Relaxed structures: Y2Ir6Al3B

In Y2Ir6Al3B, every Ir atom was replaced by Co, Ru or Rh. Each began in the structure of Y2Ir6Al3B, and the atoms and the lattice relaxed within its symmetry.

Y2Ir6Al3B (P-6m2), unstable to distortion according to a learned potential, relaxed in HSE06:
{"group": "P-6m2", "cell": {"a": 5.568, "c": 7.134}, "sites": [["Al", "1b", 0, 0, 0.5], ["Al", "1c", "1/3", "2/3", 0], ["Al", "1d", "1/3", "2/3", 0.5], ["B", "1a", 0, 0, 0], ["Ir", "6n", 0.1611, 0.3221, 0.2312], ["Y", "1e", "2/3", "1/3", 0], ["Y", "1f", "2/3", "1/3", 0.5]]}

Y2Co6Al3B (P-6m2), spin-polarized, relaxed in HSE06 (doubtful):
{"group": "P-6m2", "cell": {"a": 5.338, "c": 7.177}, "sites": [["Al", "1b", 0, 0, 0.5], ["Al", "1c", "1/3", "2/3", 0], ["Al", "1d", "1/3", "2/3", 0.5], ["B", "1a", 0, 0, 0], ["Co", "6n", 0.1579, 0.3157, 0.2307], ["Y", "1e", "2/3", "1/3", 0], ["Y", "1f", "2/3", "1/3", 0.5]]}

Y2Ru6Al3B (P-6m2), unstable to distortion according to a learned potential, relaxed in PBEsol:
{"group": "P-6m2", "cell": {"a": 5.429, "c": 7.404}, "sites": [["Al", "1b", 0, 0, 0.5], ["Al", "1c", "1/3", "2/3", 0], ["Al", "1d", "1/3", "2/3", 0.5], ["B", "1a", 0, 0, 0], ["Ru", "6n", 0.1607, 0.3213, 0.2329], ["Y", "1e", "2/3", "1/3", 0], ["Y", "1f", "2/3", "1/3", 0.5]]}

Y2Ru6Al3B (P-6m2), unstable to distortion according to a learned potential, relaxed in HSE06 (doubtful: it relaxed to a cell whose proportions differ from the given one's by over 8%):
{"group": "P-6m2", "cell": {"a": 5.66, "c": 6.845}, "sites": [["Al", "1b", 0, 0, 0.5], ["Al", "1c", "1/3", "2/3", 0], ["Al", "1d", "1/3", "2/3", 0.5], ["B", "1a", 0, 0, 0], ["Ru", "6n", 0.1598, 0.3196, 0.2321], ["Y", "1e", "2/3", "1/3", 0], ["Y", "1f", "2/3", "1/3", 0.5]]}

Y2Rh6Al3B (P-6m2), unstable to distortion according to a learned potential, relaxed in PBEsol:
{"group": "P-6m2", "cell": {"a": 5.539, "c": 7.073}, "sites": [["Al", "1b", 0, 0, 0.5], ["Al", "1c", "1/3", "2/3", 0], ["Al", "1d", "1/3", "2/3", 0.5], ["B", "1a", 0, 0, 0], ["Rh", "6n", 0.1605, 0.3209, 0.2302], ["Y", "1e", "2/3", "1/3", 0], ["Y", "1f", "2/3", "1/3", 0.5]]}

Y2Rh6Al3B (P-6m2), unstable to distortion according to a learned potential, relaxed in HSE06:
{"group": "P-6m2", "cell": {"a": 5.587, "c": 6.989}, "sites": [["Al", "1b", 0, 0, 0.5], ["Al", "1c", "1/3", "2/3", 0], ["Al", "1d", "1/3", "2/3", 0.5], ["B", "1a", 0, 0, 0], ["Rh", "6n", 0.1603, 0.3206, 0.2293], ["Y", "1e", "2/3", "1/3", 0], ["Y", "1f", "2/3", "1/3", 0.5]]}

Y2Co6Al3B (P-6m2), held on the lattice of Y2Ir6Al3B, spin-polarized, relaxed in r2SCAN:
{"group": "P-6m2", "cell": {"a": 5.562, "c": 7.204}, "sites": [["Al", "1b", 0, 0, 0.5], ["Al", "1c", "1/3", "2/3", 0], ["Al", "1d", "1/3", "2/3", 0.5], ["B", "1a", 0, 0, 0], ["Co", "6n", 0.1536, 0.3071, 0.2258], ["Y", "1e", "2/3", "1/3", 0], ["Y", "1f", "2/3", "1/3", 0.5]]}

Y2Co6Al3B (P-6m2), held on the lattice of Y2Ir6Al3B, spin-polarized, relaxed in PBEsol:
{"group": "P-6m2", "cell": {"a": 5.511, "c": 7.253}, "sites": [["Al", "1b", 0, 0, 0.5], ["Al", "1c", "1/3", "2/3", 0], ["Al", "1d", "1/3", "2/3", 0.5], ["B", "1a", 0, 0, 0], ["Co", "6n", 0.1505, 0.301, 0.2212], ["Y", "1e", "2/3", "1/3", 0], ["Y", "1f", "2/3", "1/3", 0.5]]}

Y2Co6Al3B (P-6m2), held on the lattice of Y2Ir6Al3B, spin-polarized, relaxed in HSE06:
{"group": "P-6m2", "cell": {"a": 5.567, "c": 7.135}, "sites": [["Al", "1b", 0, 0, 0.5], ["Al", "1c", "1/3", "2/3", 0], ["Al", "1d", "1/3", "2/3", 0.5], ["B", "1a", 0, 0, 0], ["Co", "6n", 0.1554, 0.3107, 0.2279], ["Y", "1e", "2/3", "1/3", 0], ["Y", "1f", "2/3", "1/3", 0.5]]}
